SnW2Se8 (P-3m1)

This crystal was built from ZrW2O8 (P-3m1) by replacing Zr by Sn, then replacing O by Se.

VASP relaxed the cell in r2SCAN+D3(BJ), with PBE PAW potentials (Se, Sn_d, W_sv), a 520 eV cutoff, Gaussian smearing of 0.1 eV. A copy was also relaxed with rev-vdW-DF2 (VASP).

Computing times, on virtual CPUs of a shared Intel Xeon server
Method | k-points | One run
r2SCAN+D3(BJ) (VASP) | 5×5×4 | not given
r2SCAN+D3(BJ) (GPAW) | 5×5×4 | 14 min on 8 CPUs
rev-vdW-DF2 (VASP) | 5×5×4 | not given
r2SCAN+rVV10 (VASP) | 5×5×4 | not given
HSE06+D3(BJ) (VASP) | 3×3×3 | not given
HSEsol (VASP) | 3×3×3 | not given
One run is the wall time to compute the 11-atom cell from scratch, at fixed geometry with those k-points, plus any analysis of its bands, orbitals and charges, which differs between methods.

An atom moved by 1.2 Å as the cell relaxed, so its bonds may not be those that it was built with. The cell's proportions changed by 39% as it relaxed. A machine-learned potential finds that this structure, once disturbed, distorts and gains at least 176 meV per atom. The density of states is a broadened average over interpolated bands, and can be 20% or more from the value at the Fermi level itself.

The crystal is trigonal (P-3m1). Its primitive cell in POSCAR format:
SnW2Se8
1.0
7.9223 0 0
-3.9612 6.8609 0
0 0 5.9399
Se Sn W
8 1 2
Direct
0.3333 0.6667 0.7721
0.6667 0.3333 0.2279
0.1678 0.8322 0.3034
0.8322 0.1678 0.6966
0.1678 0.3356 0.3034
0.8322 0.6644 0.6966
0.6644 0.8322 0.3034
0.3356 0.1678 0.6966
0 0 0
0.3333 0.6667 0.3896
0.6667 0.3333 0.6104

In r2SCAN+D3(BJ) it is unstable against its elements.

Method | Formation energy (eV/atom) | Volume per atom (Å³) | Density of states within 0.4 eV of E_F (states/eV per atom)
r2SCAN+D3(BJ) | 0.023 | 29.35 | 0.59
rev-vdW-DF2 | 0.070 | 29.50 | 0.55

It has no band gap in r2SCAN+D3(BJ), and the states at the Fermi level are mainly Se p.